Relaxed structures: Mn2IrCo2NiGa2

In Mn2IrCo2NiGa2, one Ni atom in 4 was replaced by Fe or Pt. All runs used one cell of 32 atoms, in which the atoms and the lattice relaxed.

Mn2IrCo2NiGa2 (P-4m2), spin-polarized, relaxed in PBEsol:
{"group": "P-4m2", "cell": {"a": 4.095, "c": 5.738}, "sites": [["Co", "1a", 0, 0, 0], ["Co", "1c", 0.5, 0.5, 0.5], ["Ga", "2g", 0, 0.5, 0.2387], ["Ir", "1d", 0, 0, 0.5], ["Mn", "2g", 0, 0.5, 0.7567], ["Ni", "1b", 0.5, 0.5, 0]]}

Fe substituting for Ni in Mn2IrCo2NiGa2 (P-4m2), 1 in 4, spin-polarized, relaxed in PBEsol:
{"group": "I-4m2", "cell": {"a": 8.156, "c": 11.508}, "sites": [["Co", "2c", 0, 0.5, 0.25], ["Co", "2d", 0, 0.5, 0.75], ["Co", "4e", 0, 0, 0.2497], ["Co", "8g", 0.2498, 0.2498, 0], ["Fe", "2b", 0, 0, 0.5], ["Ga", "8i", 0, 0.2496, 0.6192], ["Ga", "8i", 0, 0.2508, 0.1191], ["Ir", "8h", 0.249, 0.251, 0.25], ["Mn", "8i", 0, 0.2457, 0.3796], ["Mn", "8i", 0, 0.2497, 0.8783], ["Ni", "2a", 0, 0, 0], ["Ni", "4f", 0, 0.5, 0.0005]]}

Fe substituting for Ni in Mn2IrCo2NiGa2 (P-4m2), 1 in 4, spin-polarized, relaxed in r2SCAN (doubtful):
{"group": "I-4m2", "cell": {"a": 8.244, "c": 11.682}, "sites": [["Co", "2c", 0, 0.5, 0.25], ["Co", "2d", 0, 0.5, 0.75], ["Co", "4e", 0, 0, 0.2491], ["Co", "8g", 0.2494, 0.2494, 0], ["Fe", "2a", 0, 0, 0], ["Ga", "8i", 0, 0.2493, 0.38], ["Ga", "8i", 0, 0.254, 0.878], ["Ir", "8h", 0.2487, 0.2513, 0.25], ["Mn", "8i", 0, 0.2493, 0.6213], ["Mn", "8i", 0, 0.2505, 0.1222], ["Ni", "2b", 0, 0, 0.5], ["Ni", "4f", 0, 0.5, 0.0013]]}

Pt substituting for Ni in Mn2IrCo2NiGa2 (P-4m2), 1 in 4, spin-polarized, relaxed in PBEsol:
{"group": "I-4m2", "cell": {"a": 8.23, "c": 11.537}, "sites": [["Co", "2c", 0, 0.5, 0.25], ["Co", "2d", 0, 0.5, 0.75], ["Co", "4e", 0, 0, 0.2497], ["Co", "8g", 0.2499, 0.2499, 0], ["Ga", "8i", 0, 0.249, 0.1192], ["Ga", "8i", 0, 0.2581, 0.6227], ["Ir", "8h", 0.2496, 0.2504, 0.25], ["Mn", "8i", 0, 0.2491, 0.8785], ["Mn", "8i", 0, 0.2569, 0.3757], ["Ni", "2a", 0, 0, 0], ["Ni", "4f", 0, 0.5, 0.0005], ["Pt", "2b", 0, 0, 0.5]]}

Pt substituting for Ni in Mn2IrCo2NiGa2 (P-4m2), 1 in 4, spin-polarized, relaxed in r2SCAN:
{"group": "I-4m2", "cell": {"a": 8.297, "c": 11.668}, "sites": [["Co", "2c", 0, 0.5, 0.25], ["Co", "2d", 0, 0.5, 0.75], ["Co", "4e", 0, 0, 0.2494], ["Co", "8g", 0.2495, 0.2495, 0], ["Ga", "8i", 0, 0.249, 0.1204], ["Ga", "8i", 0, 0.2571, 0.6234], ["Ir", "8h", 0.2497, 0.2503, 0.25], ["Mn", "8i", 0, 0.2492, 0.8787], ["Mn", "8i", 0, 0.2568, 0.376], ["Ni", "2a", 0, 0, 0], ["Ni", "4f", 0, 0.5, 0.0003], ["Pt", "2b", 0, 0, 0.5]]}
